Relaxed structures from a DFT study of Be on Hf's site in HfO2 (Pca21)

They can include metastable forms and reference structures, such as a clean host or a free molecule. Learned potentials proposed many of the starting structures, and made any amorphous part.

A periodic cell (BeHf31O64, charge -1, net moment 1 μB), relaxed in HSE06:
96
Lattice="10.4923 0 0 5.2462 -10.0601 0 5.2462 0 -10.1175" pbc="T T T"
Hf 15.948 -3.853 -10.104
Hf 10.653 -3.832 -10.09
Hf 13.296 -6.085 -10.043
Be 9.91 -8.236 -9.318
O 14.5 -9.862 -8.888
O 19.749 -9.731 -8.924
O 11.868 -0.199 -8.889
O 17.173 -5.256 -8.824
O 11.926 -5.169 -8.787
O 9.293 -4.86 -8.829
O 14.547 -4.818 -8.824
O 6.706 -0.294 -8.787
O 8.675 -7.298 -8.394
O 11.142 -7.861 -8.309
O 16.448 -7.884 -8.32
O 13.812 -7.18 -8.293
O 5.946 -2.879 -8.292
O 11.219 -2.842 -8.302
O 8.606 -2.215 -8.321
O 13.834 -2.106 -8.302
Hf 12.878 -8.895 -7.651
Hf 5.113 -1.097 -7.677
Hf 18.16 -8.935 -7.612
Hf 15.57 -6.217 -7.557
Hf 7.69 -3.848 -7.573
Hf 10.283 -1.17 -7.618
Hf 10.361 -6.144 -7.528
Hf 12.97 -3.794 -7.544
O 9.093 -9.866 -6.36
O 14.311 -9.868 -6.37
O 11.707 -0.199 -6.376
O 6.44 -5.222 -6.292
O 11.704 -5.181 -6.276
O 9.063 -4.847 -6.302
O 14.315 -4.847 -6.295
O 6.441 -0.167 -6.314
O 7.163 -7.888 -5.82
O 12.405 -7.872 -5.793
O 9.786 -7.191 -5.788
O 15.037 -7.205 -5.764
O 7.168 -2.865 -5.769
O 12.408 -2.853 -5.761
O 4.556 -2.187 -5.816
O 9.799 -2.167 -5.8
Hf 10.669 -8.867 -5.065
Hf 15.909 -8.914 -5.089
Hf 8.052 -1.174 -5.065
Hf 13.328 -1.186 -5.097
Hf 8.031 -6.225 -5.031
Hf 13.302 -6.214 -5.019
Hf 5.409 -3.862 -5.032
Hf 10.654 -3.825 -5.002
O 11.898 -0.205 -3.896
O 9.284 -9.905 -3.826
O 14.537 -9.871 -3.845
O 11.916 -5.227 -3.767
O 9.292 -4.87 -3.776
O 14.561 -4.888 -3.754
O 6.66 -0.206 -3.8
O 6.679 -5.239 -3.746
O 5.98 -7.92 -3.254
O 11.198 -7.894 -3.264
O 8.609 -7.26 -3.3
O 3.346 -2.203 -3.288
O 8.603 -2.222 -3.308
O 13.837 -7.222 -3.209
O 5.964 -2.871 -3.243
O 11.206 -2.871 -3.211
Hf 7.701 -8.996 -2.595
Hf 12.952 -8.924 -2.527
Hf 10.31 -6.227 -2.533
Hf 12.959 -3.864 -2.511
Hf 7.706 -3.848 -2.521
Hf 5.083 -1.187 -2.533
Hf 10.343 -1.123 -2.473
Hf 5.091 -6.302 -2.424
O 14.203 -10.039 -1.402
O 1.395 -0.34 -1.399
O 9.135 -9.855 -1.297
O 6.425 -0.197 -1.271
O 11.695 -5.259 -1.25
O 6.456 -5.233 -1.198
O 3.842 -4.885 -1.248
O 9.092 -4.829 -1.248
O 7.435 -7.841 -0.806
O 12.377 -7.892 -0.736
O 9.694 -7.221 -0.719
O 1.963 -2.932 -0.676
O 7.167 -2.857 -0.721
O 4.53 -2.186 -0.747
O 9.816 -2.192 -0.697
O 4.57 -7.287 -0.58
Hf 10.652 -8.913 -0.021
Hf 13.3 -6.218 -0.012
Hf 2.742 -1.13 -0.034
Hf 8.064 -1.147 -0.025

A periodic cell (BeHf31O64, charge -2), relaxed in HSE06:
96
Lattice="10.4923 0 0 5.2462 -10.0601 0 5.2462 0 -10.1175" pbc="T T T"
Hf 13.321 -6.186 -10.098
Hf 18.566 -6.248 -10.088
Hf 15.926 -3.868 -10.095
Hf 10.664 -3.841 -10.11
Hf 13.315 -1.141 -10.103
Be 10.984 -7.908 -9.992
O 14.491 -9.871 -8.87
O 11.832 -0.222 -8.881
O 19.645 -9.918 -8.811
O 11.924 -5.202 -8.848
O 17.165 -5.247 -8.836
O 14.548 -4.877 -8.839
O 9.297 -4.846 -8.836
O 6.683 -0.289 -8.777
O 11.21 -7.815 -8.417
O 16.445 -7.911 -8.306
O 8.558 -7.178 -8.251
O 13.836 -7.223 -8.312
O 5.943 -2.89 -8.287
O 11.203 -2.868 -8.301
O 8.595 -2.206 -8.296
O 13.842 -2.238 -8.322
Hf 5.068 -1.116 -7.661
Hf 12.889 -8.921 -7.642
Hf 18.216 -8.935 -7.636
Hf 10.312 -6.199 -7.563
Hf 15.577 -6.233 -7.572
Hf 7.691 -3.856 -7.58
Hf 12.95 -3.856 -7.568
Hf 10.298 -1.178 -7.615
O 14.319 -9.872 -6.36
O 11.721 -0.207 -6.362
O 9.093 -9.857 -6.298
O 6.441 -5.224 -6.303
O 11.687 -5.215 -6.301
O 14.313 -4.862 -6.308
O 9.063 -4.845 -6.299
O 6.436 -0.171 -6.309
O 7.165 -7.897 -5.785
O 12.388 -7.88 -5.809
O 9.791 -7.203 -5.764
O 15.027 -7.208 -5.764
O 7.161 -2.863 -5.772
O 12.41 -2.868 -5.761
O 4.538 -2.172 -5.789
O 9.797 -2.166 -5.786
Hf 15.923 -8.91 -5.087
Hf 5.405 -3.845 -5.052
Hf 8.048 -1.173 -5.064
Hf 13.3 -1.176 -5.059
Hf 10.654 -8.9 -5.038
Hf 8.03 -6.23 -5.035
Hf 13.282 -6.223 -5.038
Hf 10.654 -3.84 -5.025
O 11.895 -0.166 -3.85
O 9.27 -9.891 -3.776
O 14.53 -9.866 -3.837
O 6.664 -5.216 -3.778
O 11.91 -5.223 -3.781
O 9.288 -4.867 -3.781
O 14.537 -4.859 -3.78
O 6.66 -0.202 -3.793
O 5.944 -7.888 -3.267
O 11.195 -7.894 -3.251
O 3.323 -2.19 -3.254
O 8.589 -2.21 -3.306
O 8.566 -7.224 -3.228
O 13.818 -7.204 -3.215
O 5.944 -2.86 -3.246
O 11.195 -2.869 -3.222
Hf 7.628 -8.926 -2.476
Hf 12.958 -8.923 -2.514
Hf 5.086 -6.225 -2.497
Hf 10.319 -6.22 -2.522
Hf 12.94 -3.865 -2.499
Hf 7.702 -3.842 -2.518
Hf 5.063 -1.175 -2.509
Hf 10.327 -1.135 -2.466
O 14.207 -10.034 -1.382
O 1.365 -0.363 -1.368
O 9.097 -9.831 -1.251
O 11.707 -5.253 -1.254
O 6.465 -5.208 -1.254
O 3.84 -4.86 -1.253
O 9.084 -4.841 -1.258
O 6.41 -0.174 -1.271
O 7.11 -7.857 -0.686
O 12.428 -7.912 -0.701
O 9.786 -7.195 -0.714
O 1.947 -2.935 -0.664
O 7.152 -2.847 -0.732
O 4.522 -2.169 -0.723
O 9.8 -2.211 -0.711
O 4.61 -7.175 -0.638
Hf 10.646 -8.904 -0.005
Hf 2.726 -1.143 -0.008

A periodic cell (BeHf31O64, charge -1, net moment 1 μB), relaxed in HSE06:
96
Lattice="10.4923 0 0 5.2462 -10.0601 0 5.2462 0 -10.1175" pbc="T T T"
Hf 18.562 -6.259 -10.098
Hf 13.32 -6.173 -10.104
Hf 10.645 -3.863 -10.115
Be 11.009 -7.879 -10.019
O 14.497 -9.875 -8.862
O 11.871 -0.191 -8.872
O 19.667 -10.016 -8.802
O 17.158 -5.267 -8.845
O 11.916 -5.2 -8.846
O 9.297 -4.873 -8.831
O 14.52 -4.819 -8.836
O 6.692 -0.313 -8.749
O 11.193 -7.844 -8.445
O 16.419 -7.902 -8.286
O 8.57 -7.229 -8.273
O 13.824 -7.202 -8.313
O 5.938 -2.929 -8.28
O 11.22 -2.846 -8.326
O 8.6 -2.225 -8.304
O 13.834 -2.088 -8.284
Hf 12.897 -8.908 -7.636
Hf 18.146 -8.888 -7.566
Hf 10.327 -6.216 -7.563
Hf 15.557 -6.207 -7.571
Hf 7.705 -3.884 -7.583
Hf 12.933 -3.834 -7.568
Hf 5.175 -1.202 -7.576
Hf 10.294 -1.177 -7.607
O 9.089 -9.858 -6.321
O 14.308 -9.871 -6.345
O 6.447 -5.23 -6.305
O 11.695 -5.184 -6.325
O 9.069 -4.853 -6.302
O 14.311 -4.844 -6.31
O 6.453 -0.165 -6.28
O 11.692 -0.197 -6.342
O 7.15 -7.896 -5.776
O 12.37 -7.858 -5.834
O 9.787 -7.203 -5.771
O 15.023 -7.2 -5.766
O 7.154 -2.853 -5.793
O 12.407 -2.85 -5.771
O 4.553 -2.176 -5.764
O 9.792 -2.171 -5.791
Hf 15.894 -8.906 -5.061
Hf 13.293 -1.161 -5.061
Hf 10.649 -8.893 -5.033
Hf 8.036 -6.226 -5.031
Hf 13.282 -6.218 -5.044
Hf 5.411 -3.865 -5.042
Hf 10.656 -3.836 -5.022
Hf 8.052 -1.18 -5.045
O 9.266 -9.889 -3.784
O 14.526 -9.874 -3.809
O 6.661 -5.226 -3.783
O 11.904 -5.222 -3.794
O 9.283 -4.867 -3.788
O 14.532 -4.86 -3.777
O 6.656 -0.202 -3.783
O 11.891 -0.168 -3.84
O 5.943 -7.891 -3.261
O 3.319 -2.189 -3.261
O 8.586 -2.213 -3.291
O 11.198 -7.898 -3.25
O 8.57 -7.227 -3.233
O 13.815 -7.211 -3.226
O 5.951 -2.866 -3.25
O 11.193 -2.87 -3.218
Hf 7.631 -8.927 -2.473
Hf 12.956 -8.921 -2.511
Hf 5.082 -6.23 -2.5
Hf 10.319 -6.225 -2.526
Hf 7.703 -3.863 -2.535
Hf 12.942 -3.867 -2.507
Hf 5.053 -1.184 -2.523
Hf 10.333 -1.141 -2.449
O 14.204 -10.027 -1.345
O 9.106 -9.831 -1.251
O 11.716 -5.263 -1.267
O 6.463 -5.214 -1.259
O 9.093 -4.843 -1.266
O 1.362 -0.356 -1.349
O 6.409 -0.199 -1.265
O 3.837 -4.864 -1.25
O 12.422 -7.923 -0.702
O 7.123 -7.844 -0.693
O 9.793 -7.187 -0.704
O 1.941 -2.932 -0.667
O 7.146 -2.88 -0.741
O 4.523 -2.18 -0.733
O 9.78 -2.225 -0.705
O 4.609 -7.188 -0.647
Hf 8.006 -1.192 -0.059
Hf 10.646 -8.901 0
Hf 10.688 -3.886 -0.002
Hf 2.74 -1.147 -0.01

A periodic cell (BeHf31O64, charge +2), relaxed in DD-RSH-CAM:
96
Lattice="10.4923 0 0 5.2462 -10.0601 0 5.2462 0 -10.1175" pbc="T T T"
Hf 15.911 -8.857 -10.107
Hf 10.668 -3.86 -10.115
Hf 8.045 -1.207 -10.112
Hf 18.337 -6.153 -10.011
Hf 13.344 -6.067 -10.039
Be 10.858 -9.763 -9.899
O 11.1 -8.038 -9.884
O 20 -10.014 -9.057
O 14.594 -9.88 -8.867
O 9.234 -4.797 -8.852
O 11.883 -5.182 -8.819
O 17.104 -5.16 -8.804
O 14.516 -4.82 -8.832
O 6.719 -0.192 -8.835
O 11.987 -0.097 -8.844
O 11.298 -7.798 -8.518
O 16.513 -7.774 -8.387
O 8.677 -7.224 -8.428
O 11.206 -2.815 -8.37
O 13.875 -7.197 -8.305
O 5.958 -2.824 -8.336
O 13.821 -2.163 -8.298
O 8.598 -2.138 -8.305
Hf 13.031 -8.914 -7.603
Hf 18.207 -8.813 -7.579
Hf 10.266 -6.078 -7.553
Hf 7.678 -3.78 -7.563
Hf 5.086 -1.164 -7.594
Hf 10.36 -1.166 -7.568
Hf 15.553 -6.181 -7.526
Hf 12.923 -3.794 -7.541
O 9.08 -9.848 -6.394
O 14.343 -9.848 -6.341
O 6.43 -5.165 -6.302
O 11.643 -5.147 -6.289
O 9.045 -4.835 -6.329
O 14.275 -4.84 -6.308
O 6.468 -0.134 -6.344
O 11.701 -0.138 -6.307
O 12.329 -7.805 -5.942
O 9.721 -7.214 -5.869
O 7.113 -7.834 -5.829
O 7.117 -2.802 -5.805
O 12.357 -2.8 -5.792
O 9.76 -2.161 -5.815
O 4.495 -2.139 -5.785
O 15.005 -7.182 -5.748
Hf 10.644 -8.87 -5.086
Hf 8.02 -6.194 -5.051
Hf 5.388 -3.791 -5.068
Hf 8.031 -1.147 -5.065
Hf 13.269 -1.141 -5.067
Hf 15.887 -8.866 -5.038
Hf 13.227 -6.2 -5.05
Hf 10.638 -3.8 -4.994
O 14.508 -9.866 -3.846
O 9.236 -9.847 -3.817
O 6.632 -5.185 -3.803
O 11.904 -5.19 -3.768
O 9.265 -4.879 -3.796
O 14.501 -4.786 -3.804
O 6.622 -0.175 -3.817
O 11.881 -0.159 -3.761
O 11.195 -7.832 -3.346
O 8.524 -7.232 -3.253
O 13.861 -7.207 -3.263
O 5.944 -2.844 -3.261
O 3.3 -2.167 -3.275
O 8.593 -2.213 -3.334
O 5.942 -7.872 -3.183
O 11.207 -2.849 -3.215
Hf 5.106 -6.104 -2.691
Hf 12.918 -8.892 -2.557
Hf 7.653 -8.931 -2.514
Hf 10.285 -6.214 -2.531
Hf 7.695 -3.814 -2.526
Hf 12.922 -3.844 -2.505
Hf 5.038 -1.167 -2.544
Hf 10.268 -1.13 -2.497
O 14.136 -10.023 -1.414
O 9 -9.906 -1.269
O 9.063 -4.822 -1.262
O 6.342 -0.141 -1.262
O 6.427 -5.295 -1.25
O 3.837 -5.179 -1.243
O 11.632 -5.211 -1.236
O 1.115 -0.192 -1.16
O 12.452 -7.84 -0.775
O 9.668 -7.247 -0.773
O 4.484 -2.265 -0.8
O 9.752 -2.202 -0.762
O 1.931 -2.91 -0.695
O 7.137 -2.871 -0.748
O 7.104 -7.886 -0.413
Hf 10.629 -3.814 0.001
Hf 8.037 -1.16 0

A periodic cell (BeHf31O64, charge +1, net moment 1 μB), relaxed in DD-RSH-CAM:
96
Lattice="10.4923 0 0 5.2462 -10.0601 0 5.2462 0 -10.1175" pbc="T T T"
Hf 13.331 -6.071 -10.063
Hf 10.642 -3.859 -10.112
Hf 15.888 -3.8 -10.11
Hf 18.34 -6.136 -10.011
Be 10.688 -9.039 -9.128
O 14.526 -9.856 -8.886
O 19.83 -9.814 -8.865
O 9.229 -4.799 -8.853
O 14.49 -4.82 -8.853
O 6.603 -0.082 -8.881
O 11.92 -0.133 -8.889
O 11.866 -5.211 -8.83
O 17.086 -5.157 -8.805
O 16.471 -7.809 -8.373
O 8.61 -7.183 -8.392
O 11.185 -2.838 -8.363
O 13.801 -7.179 -8.313
O 5.944 -2.822 -8.317
O 8.543 -2.115 -8.303
O 13.81 -2.146 -8.313
O 11.14 -7.926 -8.104
Hf 12.953 -8.869 -7.564
Hf 18.209 -8.871 -7.62
Hf 7.694 -3.788 -7.559
Hf 12.91 -3.814 -7.559
Hf 5.06 -1.167 -7.588
Hf 10.31 -1.16 -7.611
Hf 10.286 -6.164 -7.542
Hf 15.544 -6.19 -7.542
O 14.342 -9.859 -6.351
O 11.7 -0.158 -6.388
O 9.071 -9.86 -6.335
O 6.426 -5.18 -6.314
O 11.669 -5.187 -6.29
O 9.046 -4.844 -6.314
O 14.285 -4.835 -6.323
O 6.466 -0.179 -6.334
O 7.142 -7.857 -5.84
O 9.759 -7.188 -5.768
O 15.024 -7.175 -5.767
O 7.138 -2.83 -5.78
O 12.368 -2.833 -5.803
O 4.515 -2.164 -5.811
O 9.771 -2.176 -5.828
O 12.432 -7.89 -5.729
Hf 10.668 -8.877 -5.076
Hf 15.905 -8.887 -5.092
Hf 5.402 -3.814 -5.075
Hf 8.05 -1.155 -5.065
Hf 13.276 -1.174 -5.096
Hf 8.029 -6.219 -5.047
Hf 13.259 -6.191 -5.026
Hf 10.639 -3.822 -5.009
O 11.889 -0.162 -3.903
O 9.261 -9.885 -3.816
O 14.529 -9.865 -3.845
O 6.647 -5.193 -3.804
O 11.912 -5.202 -3.758
O 9.274 -4.869 -3.786
O 14.531 -4.814 -3.801
O 6.641 -0.192 -3.81
O 5.985 -7.887 -3.253
O 11.185 -7.877 -3.266
O 5.952 -2.857 -3.257
O 3.321 -2.187 -3.294
O 8.605 -2.21 -3.321
O 8.551 -7.224 -3.243
O 13.888 -7.206 -3.224
O 11.218 -2.855 -3.219
Hf 5.137 -6.143 -2.676
Hf 7.702 -9.007 -2.619
Hf 12.946 -8.9 -2.555
Hf 10.287 -6.223 -2.529
Hf 7.707 -3.809 -2.537
Hf 12.929 -3.838 -2.493
Hf 5.065 -1.179 -2.534
Hf 10.319 -1.11 -2.481
O 14.195 -9.995 -1.392
O 1.401 -0.358 -1.425
O 9.098 -9.839 -1.276
O 9.065 -4.804 -1.258
O 6.402 -0.163 -1.274
O 6.444 -5.289 -1.247
O 3.853 -5.169 -1.242
O 11.633 -5.213 -1.233
O 4.471 -2.24 -0.792
O 12.468 -7.848 -0.75
O 9.672 -7.214 -0.729
O 1.953 -2.939 -0.663
O 7.14 -2.853 -0.745
O 9.784 -2.161 -0.729
O 7.016 -7.934 -0.605
O 5.726 -8.028 -0.441
Hf 10.659 -8.877 -0.014
Hf 2.745 -1.124 -0.032
Hf 8.045 -1.136 -0.024

A periodic cell (BeHf31O64), relaxed in DD-RSH-CAM:
96
Lattice="10.4923 0 0 5.2462 -10.0601 0 5.2462 0 -10.1175" pbc="T T T"
Hf 13.271 -6.132 -10.073
Hf 10.64 -3.85 -10.094
Hf 15.878 -3.816 -10.096
Hf 18.35 -6.145 -10.001
Be 10.68 -8.887 -9.289
O 14.528 -9.861 -8.883
O 19.833 -9.771 -8.903
O 11.914 -0.138 -8.89
O 6.605 -0.049 -8.917
O 11.871 -5.204 -8.816
O 17.089 -5.159 -8.792
O 9.232 -4.791 -8.835
O 14.492 -4.822 -8.83
O 16.472 -7.806 -8.381
O 8.607 -7.173 -8.371
O 13.8 -7.189 -8.318
O 5.952 -2.798 -8.325
O 11.195 -2.832 -8.348
O 8.544 -2.12 -8.292
O 13.816 -2.128 -8.31
O 11.151 -7.917 -8.094
Hf 12.936 -8.87 -7.575
Hf 18.216 -8.87 -7.636
Hf 12.926 -3.816 -7.554
Hf 10.307 -1.158 -7.607
Hf 5.069 -1.117 -7.63
Hf 10.295 -6.168 -7.538
Hf 15.537 -6.192 -7.542
Hf 7.687 -3.791 -7.543
O 14.339 -9.872 -6.356
O 11.712 -0.169 -6.391
O 9.081 -9.855 -6.348
O 6.409 -5.18 -6.295
O 11.673 -5.187 -6.281
O 9.037 -4.852 -6.302
O 14.282 -4.838 -6.293
O 6.468 -0.183 -6.343
O 7.15 -7.854 -5.871
O 9.768 -7.189 -5.753
O 15.014 -7.2 -5.791
O 7.144 -2.839 -5.766
O 12.378 -2.833 -5.793
O 4.527 -2.165 -5.824
O 9.781 -2.186 -5.824
O 12.435 -7.898 -5.709
Hf 10.668 -8.877 -5.066
Hf 15.918 -8.9 -5.107
Hf 8.056 -1.163 -5.063
Hf 13.293 -1.172 -5.09
Hf 8.023 -6.229 -5.03
Hf 13.284 -6.206 -5
Hf 5.392 -3.819 -5.045
Hf 10.649 -3.83 -4.998
O 14.537 -9.872 -3.855
O 11.892 -0.171 -3.893
O 9.265 -9.894 -3.81
O 6.658 -5.212 -3.764
O 9.285 -4.871 -3.777
O 14.567 -4.863 -3.757
O 6.648 -0.198 -3.813
O 11.93 -5.214 -3.746
O 6.008 -7.877 -3.354
O 11.192 -7.881 -3.255
O 5.957 -2.847 -3.254
O 3.335 -2.218 -3.305
O 8.61 -2.222 -3.328
O 8.567 -7.238 -3.25
O 13.9 -7.229 -3.202
O 11.223 -2.87 -3.211
Hf 7.653 -8.98 -2.56
Hf 5.167 -6.223 -2.581
Hf 12.95 -8.91 -2.55
Hf 10.28 -6.23 -2.52
Hf 12.942 -3.859 -2.475
Hf 7.702 -3.818 -2.518
Hf 5.058 -1.174 -2.531
Hf 10.317 -1.128 -2.489
O 14.176 -10.041 -1.414
O 1.394 -0.395 -1.423
O 9.091 -9.845 -1.266
O 6.39 -0.155 -1.277
O 3.831 -5.156 -1.221
O 6.429 -5.212 -1.234
O 11.625 -5.224 -1.22
O 9.042 -4.833 -1.243
O 7.013 -7.825 -0.767
O 4.468 -2.243 -0.791
O 12.485 -7.86 -0.738
O 9.69 -7.219 -0.727
O 1.955 -2.951 -0.654
O 7.135 -2.826 -0.741
O 9.783 -2.183 -0.73
O 5.588 -7.871 -0.579
Hf 10.65 -8.878 -0.015
Hf 2.733 -1.125 -0.028
Hf 8.046 -1.136 -0.022

A periodic cell (BeHf31O64, charge -1, net moment 1 μB), relaxed in DD-RSH-CAM:
96
Lattice="10.4923 0 0 5.2462 -10.0601 0 5.2462 0 -10.1175" pbc="T T T"
Hf 15.949 -3.851 -10.097
Hf 10.653 -3.83 -10.084
Hf 13.307 -6.089 -10.039
Be 9.903 -8.231 -9.307
O 14.506 -9.87 -8.889
O 19.749 -9.733 -8.917
O 11.876 -0.188 -8.885
O 11.936 -5.158 -8.787
O 17.185 -5.239 -8.818
O 9.306 -4.869 -8.827
O 14.554 -4.833 -8.826
O 6.713 -0.294 -8.776
O 8.679 -7.303 -8.401
O 11.138 -7.857 -8.313
O 16.458 -7.873 -8.331
O 13.82 -7.192 -8.302
O 5.955 -2.869 -8.302
O 11.231 -2.83 -8.317
O 8.616 -2.223 -8.335
O 13.844 -2.112 -8.312
Hf 5.114 -1.098 -7.67
Hf 12.876 -8.894 -7.645
Hf 18.16 -8.933 -7.605
Hf 15.573 -6.219 -7.551
Hf 7.695 -3.842 -7.565
Hf 10.283 -1.171 -7.615
Hf 10.363 -6.149 -7.52
Hf 12.972 -3.79 -7.539
O 9.082 -9.879 -6.358
O 14.3 -9.88 -6.37
O 11.694 -0.185 -6.379
O 6.429 -5.21 -6.29
O 11.693 -5.169 -6.276
O 9.054 -4.859 -6.298
O 14.307 -4.858 -6.294
O 6.429 -0.152 -6.311
O 7.153 -7.878 -5.824
O 12.39 -7.86 -5.801
O 9.775 -7.201 -5.795
O 15.029 -7.213 -5.773
O 7.158 -2.854 -5.78
O 12.399 -2.843 -5.773
O 4.545 -2.198 -5.826
O 9.788 -2.177 -5.812
Hf 10.664 -8.867 -5.056
Hf 15.905 -8.91 -5.084
Hf 8.05 -1.177 -5.06
Hf 13.329 -1.19 -5.093
Hf 8.028 -6.228 -5.022
Hf 13.3 -6.216 -5.014
Hf 5.408 -3.857 -5.026
Hf 10.65 -3.821 -4.996
O 11.91 -0.189 -3.9
O 9.286 -9.912 -3.819
O 14.549 -9.888 -3.844
O 11.931 -5.211 -3.771
O 9.304 -4.885 -3.774
O 14.569 -4.898 -3.754
O 6.669 -0.196 -3.797
O 6.688 -5.226 -3.747
O 5.986 -7.916 -3.255
O 11.208 -7.885 -3.274
O 8.617 -7.265 -3.301
O 5.973 -2.86 -3.251
O 3.355 -2.211 -3.296
O 8.614 -2.236 -3.322
O 13.848 -7.234 -3.217
O 11.219 -2.863 -3.221
Hf 7.703 -8.997 -2.591
Hf 12.951 -8.924 -2.52
Hf 10.318 -6.23 -2.521
Hf 12.963 -3.864 -2.502
Hf 7.711 -3.846 -2.521
Hf 5.086 -1.187 -2.523
Hf 10.343 -1.135 -2.465
Hf 5.09 -6.306 -2.418
O 1.398 -0.348 -1.409
O 8.94 0 -1.41
O 9.127 -9.86 -1.291
O 6.413 -0.18 -1.269
O 6.457 -5.231 -1.196
O 11.694 -5.246 -1.25
O 3.839 -4.897 -1.245
O 9.088 -4.834 -1.247
O 7.411 -7.854 -0.79
O 4.523 -2.195 -0.758
O 12.371 -7.882 -0.747
O 9.713 -7.218 -0.726
O 1.953 -2.922 -0.684
O 7.157 -2.848 -0.737
O 9.809 -2.198 -0.702
O 4.557 -7.287 -0.576
Hf 10.647 -8.903 -0.013
Hf 13.294 -6.218 -0.002
Hf 2.74 -1.13 -0.028
Hf 8.055 -1.15 -0.018

A periodic cell (BeHf31O64, charge -2), relaxed in DD-RSH-CAM:
96
Lattice="10.4923 0 0 5.2462 -10.0601 0 5.2462 0 -10.1175" pbc="T T T"
Hf 15.885 -8.901 -10.115
Hf 18.564 -6.25 -10.079
Hf 13.321 -6.183 -10.09
Hf 15.927 -3.87 -10.088
Hf 10.662 -3.838 -10.102
Hf 13.307 -1.148 -10.095
Be 10.989 -7.894 -9.997
O 14.495 -9.882 -8.868
O 11.835 -0.21 -8.879
O 19.635 -9.939 -8.794
O 11.935 -5.187 -8.846
O 17.175 -5.236 -8.834
O 9.308 -4.858 -8.833
O 14.559 -4.888 -8.836
O 6.692 -0.286 -8.764
O 11.221 -7.8 -8.438
O 16.454 -7.903 -8.317
O 8.566 -7.186 -8.257
O 13.847 -7.229 -8.322
O 5.952 -2.882 -8.298
O 11.212 -2.858 -8.309
O 8.603 -2.216 -8.308
O 13.852 -2.248 -8.331
Hf 12.894 -8.916 -7.634
Hf 18.212 -8.931 -7.624
Hf 10.316 -6.202 -7.555
Hf 15.583 -6.238 -7.563
Hf 7.693 -3.856 -7.574
Hf 12.951 -3.854 -7.559
Hf 10.299 -1.178 -7.609
Hf 5.072 -1.121 -7.648
O 14.31 -9.885 -6.356
O 11.711 -0.197 -6.358
O 9.083 -9.868 -6.292
O 6.432 -5.212 -6.302
O 11.678 -5.203 -6.3
O 9.055 -4.857 -6.298
O 14.305 -4.873 -6.307
O 6.429 -0.157 -6.306
O 7.154 -7.887 -5.791
O 12.375 -7.869 -5.821
O 9.782 -7.211 -5.774
O 15.018 -7.216 -5.771
O 7.153 -2.854 -5.781
O 12.4 -2.858 -5.769
O 4.527 -2.183 -5.794
O 9.787 -2.176 -5.796
Hf 15.921 -8.907 -5.078
Hf 8.047 -1.176 -5.056
Hf 10.649 -8.896 -5.032
Hf 8.027 -6.232 -5.029
Hf 13.28 -6.226 -5.033
Hf 5.404 -3.845 -5.045
Hf 10.652 -3.839 -5.018
Hf 13.297 -1.178 -5.05
O 9.282 -9.905 -3.774
O 14.54 -9.88 -3.833
O 6.674 -5.206 -3.777
O 11.918 -5.213 -3.781
O 9.297 -4.878 -3.781
O 14.545 -4.87 -3.78
O 6.667 -0.19 -3.793
O 11.905 -0.152 -3.847
O 5.954 -7.88 -3.272
O 11.204 -7.884 -3.262
O 5.953 -2.851 -3.256
O 3.331 -2.2 -3.261
O 8.596 -2.221 -3.314
O 8.576 -7.23 -3.238
O 13.829 -7.214 -3.221
O 11.205 -2.863 -3.231
Hf 7.634 -8.922 -2.469
Hf 12.957 -8.922 -2.51
Hf 5.09 -6.224 -2.49
Hf 10.321 -6.222 -2.517
Hf 12.943 -3.865 -2.493
Hf 7.702 -3.841 -2.513
Hf 5.065 -1.179 -2.502
Hf 10.328 -1.143 -2.461
O 14.19 -10.056 -1.388
O 1.364 -0.357 -1.37
O 6.456 -5.194 -1.252
O 11.697 -5.243 -1.256
O 3.831 -4.87 -1.251
O 9.077 -4.85 -1.257
O 6.399 -0.159 -1.271
O 9.09 -9.841 -1.248
O 12.421 -7.906 -0.711
O 7.103 -7.84 -0.694
O 9.777 -7.202 -0.723
O 1.936 -2.927 -0.674
O 7.141 -2.84 -0.743
O 4.514 -2.179 -0.734
O 9.793 -2.221 -0.718
O 4.61 -7.172 -0.641
Hf 2.724 -1.145 -0.003
